Relaxed structures: InCrO3

Biaxial strain was applied to InCrO3 in the (10-10) plane. Positive strain is tensile. Indices refer to the conventional cell of the ordered crystal (R3c). The atoms and the rest of the lattice relaxed, so that the only stress is the imposed one.

InCrO3 (R3c), -2% biaxial strain in the (10-10) plane, spin-polarized, relaxed in PBE (Quantum ESPRESSO):
{"group": "Cc", "cell": {"a": 9.35, "b": 5.2, "c": 5.501, "beta": 124.64}, "sites": [["Cr", "4a", 0.1016, 0.2502, 0.0526], ["In", "4a", 0.3818, 0.2469, 0.8993], ["O", "4a", 0.0254, 0.4511, 0.266], ["O", "4a", 0.1433, 0.0729, 0.768], ["O", "4a", 0.3479, 0.366, 0.2641]]}

InCrO3 (R3c), -1% biaxial strain in the (10-10) plane, spin-polarized, relaxed in PBE (Quantum ESPRESSO):
{"group": "Cc", "cell": {"a": 9.269, "b": 5.253, "c": 5.52, "beta": 124.09}, "sites": [["Cr", "4a", 0.101, 0.25, 0.0517], ["In", "4a", 0.3836, 0.2485, 0.9026], ["O", "4a", 0.025, 0.4526, 0.2652], ["O", "4a", 0.1431, 0.0726, 0.7661], ["O", "4a", 0.3474, 0.3672, 0.2643]]}

InCrO3 (R3c), +1% biaxial strain in the (10-10) plane, spin-polarized, relaxed in PBE (Quantum ESPRESSO):
{"group": "Cc", "cell": {"a": 9.113, "b": 5.359, "c": 5.564, "beta": 123.05}, "sites": [["Cr", "4a", 0.4004, 0.25, 0.9499], ["In", "4a", 0.1131, 0.2514, 0.0912], ["O", "4a", 0.1535, 0.3694, 0.7355], ["O", "4a", 0.3572, 0.0722, 0.2371], ["O", "4a", 0.4759, 0.4552, 0.7363]]}

InCrO3 (R3c), +2% biaxial strain in the (10-10) plane, spin-polarized, relaxed in PBE (Quantum ESPRESSO):
{"group": "Cc", "cell": {"a": 9.04, "b": 5.412, "c": 5.589, "beta": 122.57}, "sites": [["Cr", "4a", 0.4011, 0.2501, 0.9506], ["In", "4a", 0.1114, 0.2527, 0.0883], ["O", "4a", 0.1539, 0.3704, 0.7354], ["O", "4a", 0.3572, 0.0721, 0.2386], ["O", "4a", 0.4764, 0.4563, 0.7371]]}

InCrO3 (R3c), +2% biaxial strain in the (10-10) plane, other dimensions held, spin-polarized, relaxed in PBE (Quantum ESPRESSO):
{"group": "Cc", "cell": {"a": 9.19, "b": 5.412, "c": 5.619, "beta": 123.04}, "sites": [["Cr", "4a", 0.4005, 0.2501, 0.95], ["In", "4a", 0.112, 0.2514, 0.0882], ["O", "4a", 0.1536, 0.3704, 0.7365], ["O", "4a", 0.3571, 0.0732, 0.2381], ["O", "4a", 0.4768, 0.4549, 0.7373]]}
